Relaxed structures: Ga3AlN3As

Shear strain was applied to Ga3AlN3As between [1-100] and [11-20]. The strain is the decrease of the right angle between them, in hundredths of a radian. Indices refer to the conventional cell of the ordered crystal (P3m1). Only the atoms relaxed in the strained cells.

Ga3AlN3As (P3m1), relaxed in r2SCAN (our DFT code):
{"group": "P3m1", "cell": {"a": 3.339, "c": 11.219}, "sites": [["Al", "1b", "1/3", "2/3", 0.4586], ["As", "1b", "1/3", "2/3", 0.6787], ["Ga", "1b", "1/3", "2/3", 0.014], ["Ga", "1c", "2/3", "1/3", 0.2396], ["Ga", "1c", "2/3", "1/3", 0.7896], ["N", "1b", "1/3", "2/3", 0.1899], ["N", "1c", "2/3", "1/3", 0.4164], ["N", "1c", "2/3", "1/3", 0.9632]]}

Ga3AlN3As (P3m1), relaxed in PBEsol (our DFT code):
{"group": "P3m1", "cell": {"a": 3.308, "c": 11.366}, "sites": [["Al", "1b", "1/3", "2/3", 0.4567], ["As", "1b", "1/3", "2/3", 0.6758], ["Ga", "1b", "1/3", "2/3", 0.0158], ["Ga", "1c", "2/3", "1/3", 0.2398], ["Ga", "1c", "2/3", "1/3", 0.7932], ["N", "1b", "1/3", "2/3", 0.1896], ["N", "1c", "2/3", "1/3", 0.4148], ["N", "1c", "2/3", "1/3", 0.9643]]}

Ga3AlN3As (P3m1), relaxed in r2SCAN+SOC (our DFT code):
{"group": "P3m1", "cell": {"a": 3.34, "c": 11.216}, "sites": [["Al", "1b", "1/3", "2/3", 0.4586], ["As", "1b", "1/3", "2/3", 0.6787], ["Ga", "1b", "1/3", "2/3", 0.014], ["Ga", "1c", "2/3", "1/3", 0.2396], ["Ga", "1c", "2/3", "1/3", 0.7896], ["N", "1b", "1/3", "2/3", 0.1899], ["N", "1c", "2/3", "1/3", 0.4164], ["N", "1c", "2/3", "1/3", 0.9632]]}

Ga3AlN3As (P3m1), relaxed in HSE06 (our DFT code):
{"group": "P3m1", "cell": {"a": 3.34, "c": 11.206}, "sites": [["Al", "1b", "1/3", "2/3", 0.4586], ["As", "1b", "1/3", "2/3", 0.6785], ["Ga", "1b", "1/3", "2/3", 0.014], ["Ga", "1c", "2/3", "1/3", 0.2396], ["Ga", "1c", "2/3", "1/3", 0.7897], ["N", "1b", "1/3", "2/3", 0.19], ["N", "1c", "2/3", "1/3", 0.416], ["N", "1c", "2/3", "1/3", 0.9636]]}

Ga3AlN3As (P3m1), relaxed in HISS+SOC (our DFT code):
{"group": "P3m1", "cell": {"a": 3.32, "c": 11.128}, "sites": [["Al", "1b", "1/3", "2/3", 0.4589], ["As", "1b", "1/3", "2/3", 0.6792], ["Ga", "1b", "1/3", "2/3", 0.014], ["Ga", "1c", "2/3", "1/3", 0.2394], ["Ga", "1c", "2/3", "1/3", 0.7896], ["N", "1b", "1/3", "2/3", 0.1898], ["N", "1c", "2/3", "1/3", 0.4155], ["N", "1c", "2/3", "1/3", 0.9636]]}

Ga3AlN3As (P3m1), relaxed in LDA (CP2K):
{"group": "P3m1", "cell": {"a": 3.287, "c": 11.313}, "sites": [["Al", "1b", "1/3", "2/3", 0.4574], ["As", "1b", "1/3", "2/3", 0.6757], ["Ga", "1b", "1/3", "2/3", 0.0157], ["Ga", "1c", "2/3", "1/3", 0.2402], ["Ga", "1c", "2/3", "1/3", 0.7924], ["N", "1b", "1/3", "2/3", 0.1895], ["N", "1c", "2/3", "1/3", 0.4153], ["N", "1c", "2/3", "1/3", 0.9638]]}

Ga3AlN3As (P3m1), +1.2% shear strain between [1-100] and [11-20], relaxed in r2SCAN (our DFT code):
8
Lattice="2.9025 1.6873 0 -2.8824 1.6526 0 0 0 11.2166" pbc="T T T"
Ga -0.954 1.662 0.157
N -0.954 1.659 2.13
Ga 0.974 1.677 2.687
N 0.974 1.682 4.67
Al -0.954 1.666 5.143
As -0.954 1.652 7.612
Ga 0.974 1.682 8.857
N 0.974 1.679 10.804

Ga3AlN3As (P3m1), +1.2% shear strain between [1-100] and [11-20], relaxed in PBEsol (our DFT code):
8
Lattice="2.8745 1.671 0 -2.8546 1.6367 0 0 0 11.3653" pbc="T T T"
Ga -0.945 1.645 0.18
N -0.945 1.644 2.155
Ga 0.965 1.663 2.725
N 0.965 1.669 4.714
Al -0.945 1.652 5.191
As -0.945 1.635 7.68
Ga 0.965 1.66 9.015
N 0.965 1.663 10.96

Ga3AlN3As (P3m1), +1.2% shear strain between [1-100] and [11-20], relaxed in r2SCAN+SOC (our DFT code):
8
Lattice="2.9023 1.6872 0 -2.8823 1.6525 0 0 0 11.2165" pbc="T T T"
Ga -0.954 1.661 0.157
N -0.954 1.659 2.13
Ga 0.974 1.677 2.687
N 0.974 1.682 4.67
Al -0.954 1.666 5.143
As -0.954 1.652 7.612
Ga 0.974 1.682 8.857
N 0.974 1.679 10.804

Ga3AlN3As (P3m1), +1.2% shear strain between [1-100] and [11-20], relaxed in HSE06 (our DFT code):
8
Lattice="2.9019 1.687 0 -2.8819 1.6523 0 0 0 11.2075" pbc="T T T"
Ga -0.954 1.661 0.157
N -0.954 1.659 2.129
Ga 0.974 1.677 2.685
N 0.974 1.683 4.662
Al -0.954 1.667 5.139
As -0.954 1.653 7.604
Ga 0.974 1.678 8.851
N 0.974 1.679 10.8

Ga3AlN3As (P3m1), +1.2% shear strain between [1-100] and [11-20], relaxed in HISS+SOC (our DFT code):
8
Lattice="2.8854 1.6774 0 -2.8655 1.6429 0 0 0 11.1264" pbc="T T T"
Ga -0.949 1.652 0.155
N -0.948 1.65 2.112
Ga 0.968 1.668 2.664
N 0.969 1.672 4.624
Al -0.948 1.657 5.107
As -0.948 1.643 7.558
Ga 0.968 1.671 8.784
N 0.968 1.669 10.721

Ga3AlN3As (P3m1), +1.2% shear strain between [1-100] and [11-20], relaxed in LDA (CP2K):
8
Lattice="2.8569 1.6608 0 -2.8371 1.6266 0 0 0 11.3143" pbc="T T T"
Ga -0.939 1.635 0.178
N -0.939 1.634 2.144
Ga 0.959 1.653 2.718
N 0.958 1.658 4.698
Al -0.939 1.642 5.176
As -0.938 1.625 7.645
Ga 0.959 1.65 8.965
N 0.959 1.653 10.905

Ga3AlN3As (P3m1), +2.4% shear strain between [1-100] and [11-20], relaxed in r2SCAN (our DFT code):
8
Lattice="2.9125 1.7047 0 -2.8724 1.6353 0 0 0 11.2166" pbc="T T T"
Ga -0.944 1.653 0.158
N -0.944 1.649 2.131
Ga 0.984 1.685 2.687
N 0.983 1.694 4.67
Al -0.944 1.662 5.142
As -0.943 1.635 7.612
Ga 0.985 1.692 8.858
N 0.984 1.689 10.804

Ga3AlN3As (P3m1), +2.4% shear strain between [1-100] and [11-20], relaxed in PBEsol (our DFT code):
8
Lattice="2.8844 1.6882 0 -2.8447 1.6195 0 0 0 11.3653" pbc="T T T"
Ga -0.935 1.637 0.18
N -0.935 1.634 2.155
Ga 0.974 1.672 2.725
N 0.974 1.684 4.714
Al -0.935 1.649 5.191
As -0.934 1.616 7.68
Ga 0.975 1.667 9.015
N 0.975 1.673 10.96

Ga3AlN3As (P3m1), +2.4% shear strain between [1-100] and [11-20], relaxed in r2SCAN+SOC (our DFT code):
8
Lattice="2.9123 1.7046 0 -2.8723 1.6352 0 0 0 11.2165" pbc="T T T"
Ga -0.944 1.653 0.158
N -0.944 1.648 2.131
Ga 0.984 1.685 2.687
N 0.983 1.694 4.67
Al -0.944 1.662 5.142
As -0.944 1.635 7.612
Ga 0.985 1.692 8.858
N 0.984 1.688 10.804

Ga3AlN3As (P3m1), +2.4% shear strain between [1-100] and [11-20], relaxed in HSE06 (our DFT code):
8
Lattice="2.9119 1.7043 0 -2.8719 1.6349 0 0 0 11.2075" pbc="T T T"
Ga -0.944 1.653 0.157
N -0.944 1.649 2.129
Ga 0.984 1.685 2.685
N 0.983 1.696 4.662
Al -0.944 1.665 5.139
As -0.944 1.636 7.604
Ga 0.985 1.687 8.851
N 0.984 1.687 10.8

Ga3AlN3As (P3m1), +2.4% shear strain between [1-100] and [11-20], relaxed in HISS+SOC (our DFT code):
8
Lattice="2.8953 1.6946 0 -2.8555 1.6256 0 0 0 11.1264" pbc="T T T"
Ga -0.939 1.643 0.154
N -0.938 1.639 2.112
Ga 0.978 1.675 2.664
N 0.978 1.685 4.624
Al -0.938 1.654 5.108
As -0.937 1.627 7.559
Ga 0.978 1.68 8.783
N 0.978 1.678 10.72

Ga3AlN3As (P3m1), +2.4% shear strain between [1-100] and [11-20], relaxed in LDA (CP2K):
8
Lattice="2.8667 1.6779 0 -2.8273 1.6095 0 0 0 11.3143" pbc="T T T"
Ga -0.929 1.626 0.178
N -0.929 1.624 2.144
Ga 0.969 1.662 2.718
N 0.968 1.673 4.699
Al -0.93 1.64 5.176
As -0.929 1.607 7.645
Ga 0.969 1.657 8.965
N 0.969 1.662 10.904

Ga3AlN3As (P3m1), +3.6% shear strain between [1-100] and [11-20], relaxed in r2SCAN (our DFT code):
8
Lattice="2.9225 1.722 0 -2.8624 1.6179 0 0 0 11.2166" pbc="T T T"
Ga -0.934 1.645 0.158
N -0.934 1.638 2.131
Ga 0.994 1.693 2.687
N 0.993 1.707 4.67
Al -0.934 1.659 5.141
As -0.933 1.618 7.611
Ga 0.995 1.702 8.859
N 0.994 1.698 10.804

Ga3AlN3As (P3m1), +3.6% shear strain between [1-100] and [11-20], relaxed in PBEsol (our DFT code):
8
Lattice="2.8943 1.7054 0 -2.8348 1.6023 0 0 0 11.3653" pbc="T T T"
Ga -0.925 1.628 0.18
N -0.925 1.624 2.155
Ga 0.984 1.68 2.726
N 0.982 1.698 4.714
Al -0.926 1.646 5.191
As -0.923 1.597 7.68
Ga 0.986 1.676 9.015
N 0.985 1.682 10.96

Ga3AlN3As (P3m1), +3.6% shear strain between [1-100] and [11-20], relaxed in r2SCAN+SOC (our DFT code):
8
Lattice="2.9224 1.7219 0 -2.8623 1.6178 0 0 0 11.2165" pbc="T T T"
Ga -0.934 1.644 0.158
N -0.934 1.638 2.131
Ga 0.994 1.693 2.687
N 0.992 1.707 4.67
Al -0.935 1.659 5.142
As -0.933 1.618 7.612
Ga 0.996 1.702 8.858
N 0.994 1.697 10.804

Ga3AlN3As (P3m1), +3.6% shear strain between [1-100] and [11-20], relaxed in HSE06 (our DFT code):
8
Lattice="2.922 1.7217 0 -2.8619 1.6176 0 0 0 11.2075" pbc="T T T"
Ga -0.933 1.644 0.158
N -0.934 1.638 2.13
Ga 0.994 1.693 2.685
N 0.992 1.709 4.662
Al -0.935 1.662 5.137
As -0.934 1.618 7.603
Ga 0.996 1.697 8.852
N 0.994 1.697 10.8

Ga3AlN3As (P3m1), +3.6% shear strain between [1-100] and [11-20], relaxed in HISS+SOC (our DFT code):
8
Lattice="2.9053 1.7119 0 -2.8455 1.6084 0 0 0 11.1264" pbc="T T T"
Ga -0.928 1.635 0.154
N -0.928 1.629 2.111
Ga 0.988 1.683 2.664
N 0.987 1.698 4.624
Al -0.928 1.651 5.11
As -0.927 1.61 7.559
Ga 0.988 1.689 8.782
N 0.988 1.686 10.72

Ga3AlN3As (P3m1), +3.6% shear strain between [1-100] and [11-20], relaxed in LDA (CP2K):
8
Lattice="2.8766 1.695 0 -2.8174 1.5925 0 0 0 11.3143" pbc="T T T"
Ga -0.919 1.617 0.178
N -0.919 1.615 2.144
Ga 0.978 1.671 2.718
N 0.977 1.687 4.699
Al -0.92 1.638 5.176
As -0.917 1.587 7.645
Ga 0.98 1.665 8.965
N 0.978 1.671 10.904
